Relaxed structures: SrHfSb2Te2

One point defect at a time was put into SrHfSb2Te2: Te-on-Sb antisite; Hf-on-Sb antisite. The perfect cell has 24 atoms. Its lattice was held, and the atoms relaxed.

SrHfSb2Te2 (P4mm), relaxed in r2SCAN (VASP):
{"group": "P4mm", "cell": {"a": 4.251, "c": 9.502}, "sites": [["Hf", "1b", 0.5, 0.5, 0.7288], ["Sb", "2c", 0, 0.5, 0.973], ["Sr", "1a", 0, 0, 0.2804], ["Te", "1a", 0, 0, 0.6333], ["Te", "1b", 0.5, 0.5, 0.4116]]}

A neutral Te-on-Sb antisite in SrHfSb2Te2 (P4mm), 24-atom cell, relaxed in r2SCAN (VASP):
{"group": "Imm2", "cell": {"a": 8.502, "b": 8.502, "c": 19.005}, "sites": [["Hf", "4d", 0, 0.2412, 0.3855], ["Hf", "4d", 0, 0.2436, 0.8855], ["Sb", "2a", 0, 0, 0.2631], ["Sb", "2a", 0, 0, 0.7626], ["Sb", "2b", 0, 0.5, 0.7651], ["Sb", "8e", 0.2463, 0.2529, 0.7641], ["Sr", "4c", 0.2491, 0, 0.6096], ["Sr", "4c", 0.2498, 0.5, 0.6087], ["Te", "2b", 0, 0.5, 0.2674], ["Te", "4c", 0.2497, 0.5, 0.432], ["Te", "4c", 0.2499, 0, 0.4326], ["Te", "4d", 0, 0.2494, 0.5441], ["Te", "4d", 0, 0.2507, 0.0448]]}

A neutral Te-on-Sb antisite in SrHfSb2Te2 (P4mm), 24-atom cell, relaxed in PBE (VASP):
{"group": "Imm2", "cell": {"a": 8.532, "b": 8.532, "c": 19.054}, "sites": [["Hf", "4d", 0, 0.2558, 0.8853], ["Hf", "4d", 0, 0.2577, 0.3852], ["Sb", "2a", 0, 0, 0.7653], ["Sb", "2b", 0, 0.5, 0.2631], ["Sb", "2b", 0, 0.5, 0.7629], ["Sb", "8e", 0.2467, 0.2473, 0.7643], ["Sr", "4c", 0.2491, 0.5, 0.6097], ["Sr", "4c", 0.2496, 0, 0.609], ["Te", "2a", 0, 0, 0.2681], ["Te", "4c", 0.2494, 0, 0.4323], ["Te", "4c", 0.2495, 0, 0.9327], ["Te", "4d", 0, 0.2495, 0.0442], ["Te", "4d", 0, 0.2509, 0.5434]]}

A neutral Hf-on-Sb antisite in SrHfSb2Te2 (P4mm), 24-atom cell, spin-polarized, relaxed in r2SCAN (VASP):
{"group": "Imm2", "cell": {"a": 8.502, "b": 8.502, "c": 19.005}, "sites": [["Hf", "2a", 0, 0, 0.3159], ["Hf", "4d", 0, 0.2533, 0.8797], ["Hf", "4d", 0, 0.3124, 0.3918], ["Sb", "2a", 0, 0, 0.7577], ["Sb", "2b", 0, 0.5, 0.2565], ["Sb", "2b", 0, 0.5, 0.7617], ["Sb", "8e", 0.2321, 0.2393, 0.2621], ["Sr", "4c", 0.2466, 0, 0.1086], ["Sr", "4c", 0.2471, 0, 0.608], ["Te", "4c", 0.225, 0, 0.9304], ["Te", "4c", 0.2392, 0, 0.4253], ["Te", "4d", 0, 0.2569, 0.5449], ["Te", "4d", 0, 0.2576, 0.0413]]}

A neutral Hf-on-Sb antisite in SrHfSb2Te2 (P4mm), 24-atom cell, spin-polarized, relaxed in PBE (VASP):
{"group": "Imm2", "cell": {"a": 8.532, "b": 8.532, "c": 19.054}, "sites": [["Hf", "2a", 0, 0, 0.3151], ["Hf", "4d", 0, 0.2529, 0.8796], ["Hf", "4d", 0, 0.3114, 0.3915], ["Sb", "2a", 0, 0, 0.7582], ["Sb", "2b", 0, 0.5, 0.2561], ["Sb", "2b", 0, 0.5, 0.7618], ["Sb", "8e", 0.2324, 0.2393, 0.2624], ["Sr", "4c", 0.2463, 0, 0.1089], ["Sr", "4c", 0.2471, 0, 0.6083], ["Te", "4c", 0.2247, 0, 0.9308], ["Te", "4c", 0.2378, 0, 0.4255], ["Te", "4d", 0, 0.2571, 0.5445], ["Te", "4d", 0, 0.258, 0.0405]]}
